Relaxed structures: Tl2ZrF6

Biaxial strain was applied to Tl2ZrF6 in the (0001) plane. Positive strain is tensile. Indices refer to the conventional cell of the ordered crystal (P-3m1). The atoms and the rest of the lattice relaxed, so that the only stress is the imposed one.

Tl2ZrF6 (P-3m1), relaxed in vdW-DF2 (SIESTA):
{"group": "P-3m1", "cell": {"a": 6.252, "c": 4.791}, "sites": [["F", "6i", 0.1586, 0.3173, 0.7639], ["Tl", "2d", "1/3", "2/3", 0.3135], ["Zr", "1a", 0, 0, 0]]}

Tl2ZrF6 (P-3m1), +1% biaxial strain in the (0001) plane, relaxed in r2SCAN (our DFT code):
{"group": "P-3m1", "cell": {"a": 6.181, "c": 4.758}, "sites": [["F", "6i", 0.1572, 0.3144, 0.7655], ["Tl", "2d", "1/3", "2/3", 0.3351], ["Zr", "1a", 0, 0, 0]]}

Tl2ZrF6 (P-3m1), +1% biaxial strain in the (0001) plane, relaxed in PBEsol (our DFT code):
{"group": "P-3m1", "cell": {"a": 6.149, "c": 4.791}, "sites": [["F", "6i", 0.1574, 0.3147, 0.7668], ["Tl", "2d", "1/3", "2/3", 0.3426], ["Zr", "1a", 0, 0, 0]]}

Tl2ZrF6 (P-3m1), +1% biaxial strain in the (0001) plane, relaxed in vdW-DF2 (SIESTA):
{"group": "P-3m1", "cell": {"a": 6.314, "c": 4.745}, "sites": [["F", "6i", 0.1577, 0.3154, 0.7631], ["Tl", "2d", "1/3", "2/3", 0.3124], ["Zr", "1a", 0, 0, 0]]}

Tl2ZrF6 (P-3m1), +2% biaxial strain in the (0001) plane, relaxed in r2SCAN (our DFT code):
{"group": "P-3m1", "cell": {"a": 6.242, "c": 4.714}, "sites": [["F", "6i", 0.1562, 0.3124, 0.7647], ["Tl", "2d", "1/3", "2/3", 0.3358], ["Zr", "1a", 0, 0, 0]]}

Tl2ZrF6 (P-3m1), +2% biaxial strain in the (0001) plane, relaxed in PBEsol (our DFT code):
{"group": "P-3m1", "cell": {"a": 6.21, "c": 4.748}, "sites": [["F", "6i", 0.1563, 0.3127, 0.766], ["Tl", "2d", "1/3", "2/3", 0.3445], ["Zr", "1a", 0, 0, 0]]}

Tl2ZrF6 (P-3m1), +2% biaxial strain in the (0001) plane, relaxed in vdW-DF2 (SIESTA):
{"group": "P-3m1", "cell": {"a": 6.377, "c": 4.695}, "sites": [["F", "6i", 0.1567, 0.3134, 0.762], ["Tl", "2d", "1/3", "2/3", 0.3112], ["Zr", "1a", 0, 0, 0]]}

Tl2ZrF6 (P-3m1), +3% biaxial strain in the (0001) plane, relaxed in r2SCAN (our DFT code) (doubtful: two programs disagree under PBEsol):
{"group": "P-3m1", "cell": {"a": 6.303, "c": 4.673}, "sites": [["F", "6i", 0.1552, 0.3104, 0.764], ["Tl", "2d", "1/3", "2/3", 0.3375], ["Zr", "1a", 0, 0, 0]]}

Tl2ZrF6 (P-3m1), +3% biaxial strain in the (0001) plane, relaxed in PBEsol (our DFT code) (doubtful: two programs disagree under PBEsol):
{"group": "P-3m1", "cell": {"a": 6.271, "c": 4.714}, "sites": [["F", "6i", 0.1553, 0.3105, 0.7654], ["Tl", "2d", "1/3", "2/3", 0.3491], ["Zr", "1a", 0, 0, 0]]}

Tl2ZrF6 (P-3m1), +3% biaxial strain in the (0001) plane, relaxed in vdW-DF2 (SIESTA):
{"group": "P-3m1", "cell": {"a": 6.439, "c": 4.647}, "sites": [["F", "6i", 0.1557, 0.3115, 0.7611], ["Tl", "2d", "1/3", "2/3", 0.3102], ["Zr", "1a", 0, 0, 0]]}

Tl2ZrF6 (P-3m1), +3% biaxial strain in the (0001) plane, other dimensions held, relaxed in r2SCAN (our DFT code):
{"group": "P-3m1", "cell": {"a": 6.303, "c": 4.807}, "sites": [["F", "6i", 0.1543, 0.3086, 0.767], ["Tl", "2d", "1/3", "2/3", 0.3558], ["Zr", "1a", 0, 0, 0]]}

Tl2ZrF6 (P-3m1), +3% biaxial strain in the (0001) plane, other dimensions held, relaxed in PBEsol (our DFT code):
{"group": "P-3m1", "cell": {"a": 6.271, "c": 4.837}, "sites": [["F", "6i", 0.1544, 0.3088, 0.7681], ["Tl", "2d", "1/3", "2/3", 0.3696], ["Zr", "1a", 0, 0, 0]]}

Tl2ZrF6 (P-3m1), +3% biaxial strain in the (0001) plane, other dimensions held, relaxed in vdW-DF2 (SIESTA):
{"group": "P-3m1", "cell": {"a": 6.439, "c": 4.791}, "sites": [["F", "6i", 0.155, 0.31, 0.7648], ["Tl", "2d", "1/3", "2/3", 0.3219], ["Zr", "1a", 0, 0, 0]]}
